Relaxed structures: CuInSe2

A uniaxial stress strained CuInSe2 along [110]. Positive strain is tensile. The atoms and the rest of the lattice relaxed, so that the only stress is the imposed one.

CuInSe2 (I-42d), +1.5% uniaxial strain along [110], relaxed in PBE (GPAW):
{"group": "Fdd2", "cell": {"a": 8.304, "b": 8.425, "c": 11.693}, "sites": [["Cu", "8a", 0, 0, 0.2494], ["In", "8a", 0, 0, 0.7492], ["Se", "16b", 0.0148, 0.2647, 0.6257]]}

CuInSe2 (I-42d), +3% uniaxial strain along [110], relaxed in PBE (GPAW):
{"group": "Fdd2", "cell": {"a": 8.308, "b": 8.549, "c": 11.576}, "sites": [["Cu", "8a", 0, 0, 0.2489], ["In", "8a", 0, 0, 0.7484], ["Se", "16b", 0.0145, 0.2643, 0.6263]]}

CuInSe2 (I-42d), +4.5% uniaxial strain along [110], relaxed in PBE (GPAW):
{"group": "Fdd2", "cell": {"a": 8.314, "b": 8.674, "c": 11.458}, "sites": [["Cu", "8a", 0, 0, 0.2486], ["In", "8a", 0, 0, 0.7475], ["Se", "16b", 0.0142, 0.264, 0.6269]]}

CuInSe2 (I-42d), +4.5% uniaxial strain along [110], other dimensions held, relaxed in PBE (GPAW):
{"group": "Fdd2", "cell": {"a": 8.3, "b": 8.674, "c": 11.808}, "sites": [["Cu", "8a", 0, 0, 0.2487], ["In", "8a", 0, 0, 0.7477], ["Se", "16b", 0.0141, 0.2638, 0.6268]]}
